Relaxed structures: CaLa3Te4

One point defect at a time was put into CaLa3Te4: La-on-Ca antisite; La vacancy (site 2 of 2); La interstitial. The perfect cell has 64 atoms. Its lattice was held, and the atoms relaxed.

CaLa3Te4 (P63/mmc), relaxed in PBEsol:
{"group": "P6_3/mmc", "cell": {"a": 4.453, "c": 30.25}, "sites": [["Ca", "2d", "1/3", "2/3", 0.75], ["La", "2a", 0, 0, 0], ["La", "4f", "1/3", "2/3", 0.1234], ["Te", "4e", 0, 0, 0.1876], ["Te", "4f", "1/3", "2/3", 0.5622]]}

A neutral La-on-Ca antisite in CaLa3Te4 (P63/mmc), 64-atom cell, relaxed in r2SCAN:
{"group": "P-6m2", "cell": {"a": 9.052, "c": 30.725}, "sites": [["Ca", "1f", "2/3", "1/3", 0.5], ["Ca", "3j", 0.0026, 0.5013, 0], ["Ca", "3k", 0.1665, 0.333, 0.5], ["La", "1a", 0, 0, 0], ["La", "2g", 0, 0, 0.3727], ["La", "2h", "1/3", "2/3", 0.2504], ["La", "2i", "2/3", "1/3", 0.1268], ["La", "6n", 0.0005, 0.5003, 0.3726], ["La", "6n", 0.1655, 0.3309, 0.1263], ["La", "6n", 0.3325, 0.1663, 0.2502], ["Te", "2g", 0, 0, 0.1879], ["Te", "2h", "1/3", "2/3", 0.063], ["Te", "2h", "1/3", "2/3", 0.4374], ["Te", "2i", "2/3", "1/3", 0.3119], ["Te", "6n", 0.0009, 0.5005, 0.1877], ["Te", "6n", 0.1666, 0.3333, 0.312], ["Te", "6n", 0.3336, 0.1668, 0.4373], ["Te", "6n", 0.3373, 0.1687, 0.0627]]}

A neutral La-on-Ca antisite in CaLa3Te4 (P63/mmc), 64-atom cell, relaxed in PBEsol:
{"group": "P-6m2", "cell": {"a": 8.905, "c": 30.25}, "sites": [["Ca", "1d", "1/3", "2/3", 0.5], ["Ca", "3j", 0.1653, 0.3306, 0], ["Ca", "3k", 0.3336, 0.1668, 0.5], ["La", "1e", "2/3", "1/3", 0], ["La", "2g", 0, 0, 0.2503], ["La", "2h", "1/3", "2/3", 0.1266], ["La", "2i", "2/3", "1/3", 0.3733], ["La", "6n", 0.1665, 0.333, 0.3732], ["La", "6n", 0.3353, 0.1677, 0.1261], ["La", "6n", 0.5001, 0.0002, 0.2501], ["Te", "2g", 0, 0, 0.0628], ["Te", "2g", 0, 0, 0.4376], ["Te", "2h", "1/3", "2/3", 0.3121], ["Te", "2i", "2/3", "1/3", 0.1879], ["Te", "6n", 0.0002, 0.5001, 0.4375], ["Te", "6n", 0.004, 0.502, 0.0625], ["Te", "6n", 0.1662, 0.3323, 0.1877], ["Te", "6n", 0.3335, 0.1667, 0.3121]]}

A neutral La vacancy (site 2 of 2) in CaLa3Te4 (P63/mmc), 64-atom cell, relaxed in r2SCAN:
{"group": "P3m1", "cell": {"a": 9.052, "c": 30.725}, "sites": [["Ca", "1a", 0, 0, 0.2501], ["Ca", "1c", "2/3", "1/3", 0.7469], ["Ca", "3d", 0.1638, 0.3277, 0.748], ["Ca", "3d", 0.5004, 0.0007, 0.25], ["La", "1a", 0, 0, 0.8769], ["La", "1b", "1/3", "2/3", 0.4989], ["La", "1b", "1/3", "2/3", 0.9998], ["La", "1c", "2/3", "1/3", 0.1231], ["La", "1c", "2/3", "1/3", 0.3768], ["La", "3d", 0.0014, 0.5007, 0.8764], ["La", "3d", 0.1663, 0.3326, 0.1232], ["La", "3d", 0.1695, 0.339, 0.3778], ["La", "3d", 0.3325, 0.1663, 0.9999], ["La", "3d", 0.3335, 0.1668, 0.501], ["La", "3d", 0.5015, 0.0031, 0.6241], ["Te", "1a", 0, 0, 0.0621], ["Te", "1a", 0, 0, 0.438], ["Te", "1b", "1/3", "2/3", 0.1875], ["Te", "1b", "1/3", "2/3", 0.3123], ["Te", "1b", "1/3", "2/3", 0.687], ["Te", "1b", "1/3", "2/3", 0.8114], ["Te", "1c", "2/3", "1/3", 0.5626], ["Te", "1c", "2/3", "1/3", 0.9375], ["Te", "3d", 0.1654, 0.3308, 0.5634], ["Te", "3d", 0.1668, 0.3337, 0.9377], ["Te", "3d", 0.3316, 0.1658, 0.6862], ["Te", "3d", 0.3316, 0.1658, 0.3133], ["Te", "3d", 0.3333, 0.1667, 0.8125], ["Te", "3d", 0.3337, 0.1668, 0.1877], ["Te", "3d", 0.5, 0, 0.062], ["Te", "3d", 0.5013, 0.0027, 0.4388]]}

A neutral La vacancy (site 2 of 2) in CaLa3Te4 (P63/mmc), 64-atom cell, relaxed in PBEsol:
{"group": "P3m1", "cell": {"a": 8.905, "c": 30.25}, "sites": [["Ca", "1a", 0, 0, 0.2502], ["Ca", "1c", "2/3", "1/3", 0.7462], ["Ca", "3d", 0.1641, 0.3282, 0.7481], ["Ca", "3d", 0.5003, 0.0006, 0.2501], ["La", "1a", 0, 0, 0.876], ["La", "1b", "1/3", "2/3", 0.5006], ["La", "1b", "1/3", "2/3", 0.9997], ["La", "1c", "2/3", "1/3", 0.1236], ["La", "1c", "2/3", "1/3", 0.377], ["La", "3d", 0.0009, 0.5005, 0.8758], ["La", "3d", 0.1665, 0.333, 0.1236], ["La", "3d", 0.1684, 0.3369, 0.3773], ["La", "3d", 0.333, 0.1665, 0.9998], ["La", "3d", 0.3332, 0.1666, 0.501], ["La", "3d", 0.5011, 0.0023, 0.6245], ["Te", "1a", 0, 0, 0.0621], ["Te", "1a", 0, 0, 0.4381], ["Te", "1b", "1/3", "2/3", 0.1878], ["Te", "1b", "1/3", "2/3", 0.3124], ["Te", "1b", "1/3", "2/3", 0.6874], ["Te", "1b", "1/3", "2/3", 0.8112], ["Te", "1c", "2/3", "1/3", 0.5627], ["Te", "1c", "2/3", "1/3", 0.9373], ["Te", "3d", 0, 0.5, 0.0621], ["Te", "3d", 0.1631, 0.3262, 0.5643], ["Te", "3d", 0.1667, 0.3333, 0.9374], ["Te", "3d", 0.3273, 0.1636, 0.6856], ["Te", "3d", 0.3325, 0.1663, 0.3131], ["Te", "3d", 0.3335, 0.1668, 0.1879], ["Te", "3d", 0.3343, 0.1672, 0.8118], ["Te", "3d", 0.5003, 0.0005, 0.4389]]}

A neutral La interstitial in CaLa3Te4 (P63/mmc), 64-atom cell, relaxed in r2SCAN:
{"group": "Amm2", "cell": {"a": 30.725, "b": 9.052, "c": 15.678}, "sites": [["Ca", "2a", 0, 0, 0.3332], ["Ca", "2a", 0, 0, 0.6619], ["Ca", "2b", 0.5, 0, 0.3302], ["Ca", "2b", 0.5, 0, 0.8301], ["Ca", "4d", 0, 0.2114, 0.9384], ["Ca", "4e", 0.5, 0.2498, 0.5804], ["La", "2a", 0, 0, 0.1376], ["La", "4c", 0.1291, 0, 0.8247], ["La", "4c", 0.1303, 0, 0.3291], ["La", "4c", 0.2515, 0, 0.4964], ["La", "4c", 0.2517, 0, 0.9972], ["La", "4c", 0.3733, 0, 0.6635], ["La", "4c", 0.3734, 0, 0.1627], ["La", "8f", 0.1268, 0.2454, 0.5846], ["La", "8f", 0.2508, 0.2493, 0.2471], ["La", "8f", 0.3734, 0.2489, 0.9141], ["Te", "4c", 0.0624, 0, 0.4927], ["Te", "4c", 0.0716, 0, 0.9928], ["Te", "4c", 0.189, 0, 0.1614], ["Te", "4c", 0.1906, 0, 0.662], ["Te", "4c", 0.3127, 0, 0.8299], ["Te", "4c", 0.3132, 0, 0.33], ["Te", "4c", 0.4376, 0, 0.4968], ["Te", "4c", 0.4379, 0, 0.9968], ["Te", "8f", 0.0614, 0.2452, 0.2521], ["Te", "8f", 0.1887, 0.2482, 0.9156], ["Te", "8f", 0.3128, 0.2496, 0.5806], ["Te", "8f", 0.4376, 0.2498, 0.2471]]}

A neutral La interstitial in CaLa3Te4 (P63/mmc), 64-atom cell, relaxed in PBEsol:
{"group": "Amm2", "cell": {"a": 30.25, "b": 8.905, "c": 15.425}, "sites": [["Ca", "2a", 0, 0, 0.3339], ["Ca", "2a", 0, 0, 0.6625], ["Ca", "2b", 0.5, 0, 0.3301], ["Ca", "2b", 0.5, 0, 0.83], ["Ca", "4d", 0, 0.2095, 0.9359], ["Ca", "4e", 0.5, 0.2497, 0.5805], ["La", "2a", 0, 0, 0.1379], ["La", "4c", 0.1288, 0, 0.8242], ["La", "4c", 0.1299, 0, 0.3293], ["La", "4c", 0.2514, 0, 0.4957], ["La", "4c", 0.2516, 0, 0.997], ["La", "4c", 0.3739, 0, 0.6635], ["La", "4c", 0.3741, 0, 0.1626], ["La", "8f", 0.127, 0.2443, 0.5847], ["La", "8f", 0.2507, 0.2486, 0.2477], ["La", "8f", 0.3739, 0.2489, 0.9142], ["Te", "4c", 0.0622, 0, 0.4933], ["Te", "4c", 0.072, 0, 0.9934], ["Te", "4c", 0.1889, 0, 0.1614], ["Te", "4c", 0.1911, 0, 0.6621], ["Te", "4c", 0.3128, 0, 0.8299], ["Te", "4c", 0.3135, 0, 0.3299], ["Te", "4c", 0.4379, 0, 0.4968], ["Te", "4c", 0.4382, 0, 0.9967], ["Te", "8f", 0.0611, 0.2451, 0.2516], ["Te", "8f", 0.1885, 0.2478, 0.9158], ["Te", "8f", 0.3128, 0.2496, 0.5808], ["Te", "8f", 0.4378, 0.2499, 0.2472]]}
